Relaxed structures: V6Ru7

A uniaxial stress strained V6Ru7 along [0001]. Positive strain is tensile. The atoms and the rest of the lattice relaxed, so that the only stress is the imposed one.

V6Ru7 (R-3m), relaxed in r2SCAN (VASP):
{"group": "R-3m", "cell": {"a": 4.763, "c": 26.635}, "sites": [["Ru", "3a", 0, 0, 0], ["Ru", "6c", 0, 0, 0.167], ["Ru", "6c", 0, 0, 0.3478], ["Ru", "6c", 0, 0, 0.4554], ["V", "18h", 0.0038, 0.5019, 0.4104]]}

V6Ru7 (R-3m), relaxed in PBEsol (VASP):
{"group": "R-3m", "cell": {"a": 4.724, "c": 26.536}, "sites": [["Ru", "3a", 0, 0, 0], ["Ru", "6c", 0, 0, 0.1668], ["Ru", "6c", 0, 0, 0.3483], ["Ru", "6c", 0, 0, 0.4553], ["V", "18h", 0.004, 0.502, 0.4104]]}

V6Ru7 (R-3m), -1.5% uniaxial strain along [0001], relaxed in r2SCAN (VASP):
{"group": "R-3m", "cell": {"a": 4.791, "c": 26.239}, "sites": [["Ru", "3a", 0, 0, 0], ["Ru", "6c", 0, 0, 0.167], ["Ru", "6c", 0, 0, 0.3468], ["Ru", "6c", 0, 0, 0.4548], ["V", "18h", 0.0035, 0.5018, 0.4108]]}

V6Ru7 (R-3m), -1.5% uniaxial strain along [0001], relaxed in PBEsol (VASP):
{"group": "R-3m", "cell": {"a": 4.751, "c": 26.132}, "sites": [["Ru", "3a", 0, 0, 0], ["Ru", "6c", 0, 0, 0.1668], ["Ru", "6c", 0, 0, 0.3475], ["Ru", "6c", 0, 0, 0.4548], ["V", "18h", 0.0038, 0.5019, 0.4107]]}

V6Ru7 (R-3m), -0.75% uniaxial strain along [0001], relaxed in r2SCAN (VASP):
{"group": "R-3m", "cell": {"a": 4.776, "c": 26.439}, "sites": [["Ru", "3a", 0, 0, 0], ["Ru", "6c", 0, 0, 0.167], ["Ru", "6c", 0, 0, 0.3474], ["Ru", "6c", 0, 0, 0.4551], ["V", "18h", 0.0037, 0.5018, 0.4106]]}

V6Ru7 (R-3m), -0.75% uniaxial strain along [0001], relaxed in PBEsol (VASP):
{"group": "R-3m", "cell": {"a": 4.737, "c": 26.331}, "sites": [["Ru", "3a", 0, 0, 0], ["Ru", "6c", 0, 0, 0.1668], ["Ru", "6c", 0, 0, 0.3479], ["Ru", "6c", 0, 0, 0.455], ["V", "18h", 0.0039, 0.502, 0.4106]]}

V6Ru7 (R-3m), +0.75% uniaxial strain along [0001], relaxed in r2SCAN (VASP):
{"group": "R-3m", "cell": {"a": 4.75, "c": 26.839}, "sites": [["Ru", "3a", 0, 0, 0], ["Ru", "6c", 0, 0, 0.167], ["Ru", "6c", 0, 0, 0.3482], ["Ru", "6c", 0, 0, 0.4556], ["V", "18h", 0.0039, 0.5019, 0.4103]]}

V6Ru7 (R-3m), +0.75% uniaxial strain along [0001], relaxed in PBEsol (VASP):
{"group": "R-3m", "cell": {"a": 4.712, "c": 26.729}, "sites": [["Ru", "3a", 0, 0, 0], ["Ru", "6c", 0, 0, 0.1668], ["Ru", "6c", 0, 0, 0.3486], ["Ru", "6c", 0, 0, 0.4555], ["V", "18h", 0.004, 0.502, 0.4103]]}

V6Ru7 (R-3m), +1.5% uniaxial strain along [0001], relaxed in r2SCAN (VASP):
{"group": "R-3m", "cell": {"a": 4.738, "c": 27.039}, "sites": [["Ru", "3a", 0, 0, 0], ["Ru", "6c", 0, 0, 0.167], ["Ru", "6c", 0, 0, 0.3486], ["Ru", "6c", 0, 0, 0.4558], ["V", "18h", 0.0039, 0.5019, 0.4101]]}

V6Ru7 (R-3m), +1.5% uniaxial strain along [0001], relaxed in PBEsol (VASP):
{"group": "R-3m", "cell": {"a": 4.701, "c": 26.928}, "sites": [["Ru", "3a", 0, 0, 0], ["Ru", "6c", 0, 0, 0.1669], ["Ru", "6c", 0, 0, 0.3489], ["Ru", "6c", 0, 0, 0.4557], ["V", "18h", 0.004, 0.502, 0.4101]]}

V6Ru7 (R-3m), +1.5% uniaxial strain along [0001], other dimensions held, relaxed in r2SCAN (VASP):
{"group": "R-3m", "cell": {"a": 4.762, "c": 27.039}, "sites": [["Ru", "3a", 0, 0, 0], ["Ru", "6c", 0, 0, 0.167], ["Ru", "6c", 0, 0, 0.3483], ["Ru", "6c", 0, 0, 0.4557], ["V", "18h", 0.0038, 0.5019, 0.4102]]}

V6Ru7 (R-3m), +1.5% uniaxial strain along [0001], other dimensions held, relaxed in PBEsol (VASP):
{"group": "R-3m", "cell": {"a": 4.724, "c": 26.928}, "sites": [["Ru", "3a", 0, 0, 0], ["Ru", "6c", 0, 0, 0.1669], ["Ru", "6c", 0, 0, 0.3487], ["Ru", "6c", 0, 0, 0.4556], ["V", "18h", 0.0039, 0.5019, 0.4102]]}
